Crystal record: BaCaRh6Ge4 (P6/mmm)

BaCaRh6Ge4 was derived from BaRh3Ge2 (P6/mmm) by replacing 50% of the Ba by Ca in an ordered pattern.

How was it computed?
Structure relaxed by r2SCAN in our DFT code. Relaxed separately: the hybrid HSE06 (our DFT code), PBEsol (our DFT code) and the machine-learned potential PET-OMAD-S.

Computing times, on virtual CPUs of a shared AMD EPYC server
Method | k-points | One run
r2SCAN (our DFT code) | 6×6×4 | 54 s on 1 CPU
r2SCAN (GPAW) | 6×6×4 | not given
PBEsol (our DFT code) | 6×6×4 | 32 s on 1 CPU
MS-B86bl (VASP) | 6×6×4 | not given
SCAN (GPAW) | 6×6×4 | not given
HSE06 (our DFT code) | 6×6×4 | 37 s on 8 CPUs
HSEsol (our DFT code) | 6×6×4 | 35 s on 8 CPUs
PET-OMAD-S | n/a | under 1 s on 1 CPU
PBEsol+DMFT (w2dynamics) | 6×6×4 | not given
One run is the wall time to compute the 12-atom cell from scratch, at fixed geometry with those k-points, plus any analysis of its bands, orbitals and charges, which differs between methods. DMFT's k-points and times are for primitive cells, which can have fewer atoms, and one run covers its bands and all the iterations of its loop.

A machine-learned potential finds that this structure, once disturbed, distorts and gains at least 5 meV per atom. HSE06 tends to make a metal's bands too wide and its moments too large, so a GGA is often nearer to measurement. The density of states is a broadened average over interpolated bands, and can be 20% or more from the value at the Fermi level itself.

Where are the atoms?
The crystal is hexagonal (P6/mmm). Its primitive cell in extended XYZ format, in Å:
12
Lattice="5.7605 0 0 -2.8803 4.9888 0 0 0 7.3912" pbc="T T T"
Ge 0 3.326 0
Ge 0 3.326 3.696
Ge 2.88 1.663 0
Ge 2.88 1.663 3.696
Rh 2.88 0 1.826
Rh 2.88 0 5.566
Rh 1.44 2.494 1.826
Rh 1.44 2.494 5.566
Rh -1.44 2.494 1.826
Rh -1.44 2.494 5.566
Ca 0 0 0
Ba 0 0 3.696

What does the calculation predict?
Formation energy (eV/atom): r2SCAN gives −0.713, HSE06 gives −0.865, PBEsol gives −0.691, PET-OMAD-S gives −0.703
Volume per atom (Å³): r2SCAN gives 17.70, HSE06 gives 17.57, PBEsol gives 17.34, PET-OMAD-S gives 17.34
Density of states within 0.4 eV of E_F (states/eV per atom): r2SCAN gives 0.39, HSE06 gives 0.30, PBEsol gives 0.43

It has no band gap in r2SCAN. It has none in HSE06 or HSEsol either. With 8×8×6 k-points in place of 6×6×4, r2SCAN gives a density of states within 0.4 eV of E_F of 0.34 states/eV per atom. Dynamical mean-field theory (PBEsol+DMFT in w2dynamics; U = 4.5 eV and J = 0.67 eV on Rh d) describes the paramagnet at 600 K. Such results depend on U and J. The paramagnet is a Fermi liquid. It has a mass enhancement of 1.1 and no large unscreened d moment.

What is known of its stability?
At 0 K, r2SCAN finds a vibration that is very soft or unstable.